Relaxed structures: Ge2VBiS5

Hydrostatic pressure was applied to Ge2VBiS5. The atoms and the lattice relaxed at each pressure.

Ge2VBiS5 (P3m1), at 1.5 GPa, spin-polarized, relaxed in rVV10:
{"group": "P3m1", "cell": {"a": 3.818, "c": 15.063}, "sites": [["Bi", "1a", 0, 0, 0.3341], ["Ge", "1b", "1/3", "2/3", 0.8852], ["Ge", "1c", "2/3", "1/3", 0.0969], ["S", "1a", 0, 0, 0.9864], ["S", "1b", "1/3", "2/3", 0.1973], ["S", "1b", "1/3", "2/3", 0.6119], ["S", "1c", "2/3", "1/3", 0.4378], ["S", "1c", "2/3", "1/3", 0.7751], ["V", "1a", 0, 0, 0.6753]]}

Ge2VBiS5 (P3m1), at 3 GPa, spin-polarized, relaxed in rVV10:
{"group": "P3m1", "cell": {"a": 3.791, "c": 14.911}, "sites": [["Bi", "1a", 0, 0, 0.3358], ["Ge", "1b", "1/3", "2/3", 0.8848], ["Ge", "1c", "2/3", "1/3", 0.0972], ["S", "1a", 0, 0, 0.986], ["S", "1b", "1/3", "2/3", 0.1976], ["S", "1b", "1/3", "2/3", 0.6093], ["S", "1c", "2/3", "1/3", 0.4408], ["S", "1c", "2/3", "1/3", 0.7741], ["V", "1a", 0, 0, 0.6744]]}

Ge2VBiS5 (P3m1), at 6 GPa, spin-polarized, relaxed in rVV10:
{"group": "P3m1", "cell": {"a": 3.74, "c": 14.7}, "sites": [["Bi", "1a", 0, 0, 0.3379], ["Ge", "1b", "1/3", "2/3", 0.8843], ["Ge", "1c", "2/3", "1/3", 0.0975], ["S", "1a", 0, 0, 0.9855], ["S", "1b", "1/3", "2/3", 0.1977], ["S", "1b", "1/3", "2/3", 0.6053], ["S", "1c", "2/3", "1/3", 0.4451], ["S", "1c", "2/3", "1/3", 0.7729], ["V", "1a", 0, 0, 0.6737]]}
